Relaxed structures: Pd

Hydrostatic pressure was applied to Pd. The atoms and the lattice relaxed at each pressure.

Pd (Fm-3m), at 5 GPa, relaxed in PBE (GPAW):
{"group": "Fm-3m", "cell": {"a": 3.905}, "sites": [["Pd", "4a", 0, 0, 0]]}

Pd (Fm-3m), at 5 GPa, relaxed in LAK (VASP):
{"group": "Fm-3m", "cell": {"a": 3.984}, "sites": [["Pd", "4a", 0, 0, 0]]}

Pd (Fm-3m), at 10 GPa, relaxed in PBE (GPAW):
{"group": "Fm-3m", "cell": {"a": 3.874}, "sites": [["Pd", "4a", 0, 0, 0]]}

Pd (Fm-3m), at 10 GPa, relaxed in LAK (VASP):
{"group": "Fm-3m", "cell": {"a": 3.944}, "sites": [["Pd", "4a", 0, 0, 0]]}

Pd (Fm-3m), at 20 GPa, relaxed in PBE (GPAW):
{"group": "Fm-3m", "cell": {"a": 3.822}, "sites": [["Pd", "4a", 0, 0, 0]]}

Pd (Fm-3m), at 20 GPa, relaxed in LDA (Quantum ESPRESSO):
{"group": "Fm-3m", "cell": {"a": 3.754}, "sites": [["Pd", "4a", 0, 0, 0]]}

Pd (Fm-3m), at 20 GPa, relaxed in LAK (VASP):
{"group": "Fm-3m", "cell": {"a": 3.882}, "sites": [["Pd", "4a", 0, 0, 0]]}
